Cubic SrSnF6 from first principles

The starting structure is a calculated one, made by putting other elements into a structure from the Materials Project or the Crystallography Open Database and relaxing it with the learned potential PET-OMat.

Method
Structure relaxed by HSE06 in our DFT code. Relaxed separately: r2SCAN (our DFT code) and the machine-learned potential SevenNet-0.

Computing times, on virtual CPUs of a shared AMD EPYC server
Method | k-points | One run
HSE06 (our DFT code) | 5×5×5 | 39 s on 2 CPUs
HSE06 (VASP) | 3×3×3 | not given
r2SCAN (our DFT code) | 5×5×5 | 17 s on 1 CPU
GLLB-SC (GPAW) | 5×5×5 | not given
DD-RSH-CAM (VASP) | 3×3×3 | not given
SevenNet-0 | n/a | under 1 s on 1 CPU
One run is the wall time to compute the 8-atom cell from scratch, at fixed geometry with those k-points, plus any analysis of its bands, orbitals and charges, which differs between methods. One run of DD-RSH-CAM (VASP) leaves out the run for its permittivity. Semilocal runs correct the energies, forces and stresses of HSE06 (VASP) for a coarse k-mesh, and a single run's time leaves them out.

Properties
Property | HSE06 | r2SCAN | SevenNet-0
Band gap (eV) | 8.10 | 6.70 | n/a
Formation energy (eV/atom) | −3.215 | −3.320 | −3.047
Volume per atom (Å³) | 21.06 | 20.98 | 21.40
Bulk modulus (GPa) | n/a | n/a | 52
Harmonic-mean electron mass (m_e) | n/a | 0.709 | n/a
Shear modulus (GPa) | n/a | n/a | 19

In HSE06 the gap is direct; the valence edge is mainly F p; the conduction edge is mainly Sn s and F p. The hybrid DD-RSH-CAM in the program VASP disagrees on the band gap, giving 13.62 eV. GLLB-SC in the program GPAW disagrees on the harmonic-mean electron mass, giving 0.974 m_e.

Stability
At 0 K, HSE06 finds no imaginary vibration at the zone centre, though the hybrid HSE06 in the program VASP finds a vibration that is very soft or unstable.

Structure
data_SrSnF6
_symmetry_space_group_name_H-M 'Fm-3m'
_symmetry_Int_Tables_number 225
_cell_length_a 8.768
_cell_length_b 8.768
_cell_length_c 8.768
_cell_angle_alpha 90
_cell_angle_beta 90
_cell_angle_gamma 90
loop_
_atom_site_label
_atom_site_fract_x
_atom_site_fract_y
_atom_site_fract_z
F1 0 0 0.2755
Sr1 0 0 0
Sn1 0 0 0.5

Sr has 6 F at 2.42 Å; Sn has 6 F at 1.97 Å.